Orthorhombic TiWSn4 from first principles

The starting structure is that of VSn2 (Fddd), with V replaced by equal parts of Ti and W in one ordered arrangement.

How was it computed?
Structure relaxed by PBEsol in the program VASP. Relaxed separately: the machine-learned potential PET-MAD-S 1.6.

Computing times, on virtual CPUs of a shared server
Method | k-points | One run
PBEsol (VASP) | 6×6×6 | 3 min on 4 CPUs
revTPSS (VASP) | 6×6×6 | 4.3 min on 16 CPUs
PET-MAD-S 1.6 | n/a | 1 s on 1 CPU
One run is the wall time to compute the 12-atom cell from scratch, at fixed geometry with those k-points, plus any analysis of its bands, orbitals and charges, which differs between methods.

The density of states is a broadened average over interpolated bands, and can be 20% or more from the value at the Fermi level itself.

Where are the atoms?
{"space_group": "Fdd2 (No. 43)", "abc_angstrom": [5.543, 9.555, 18.858], "angles": [90, 90, 90], "sites": [["Ti", "8a", 0, 0, 0.6273], ["Sn", "16b", 0.2456, 0.0819, 0.75], ["Sn", "8a", 0, 0, 0.0814], ["Sn", "8a", 0, 0, 0.9186], ["W", "8a", 0, 0, 0.3727]]}

What is known of its stability?
At 0 K, PET-MAD-S 1.6 finds no imaginary vibration in a supercell of 48 atoms.

What does the calculation predict?
Property | PBEsol | PET-MAD-S 1.6
Formation energy (eV/atom) | −0.111 | 0.042
Volume per atom (Å³) | 20.81 | 21.22
Bulk modulus (GPa) | n/a | 90
Density of states within 0.4 eV of E_F (states/eV per atom) | 0.57 | n/a

It has no band gap in PBEsol, and the states at the Fermi level are mainly Ti d, W d and Sn p.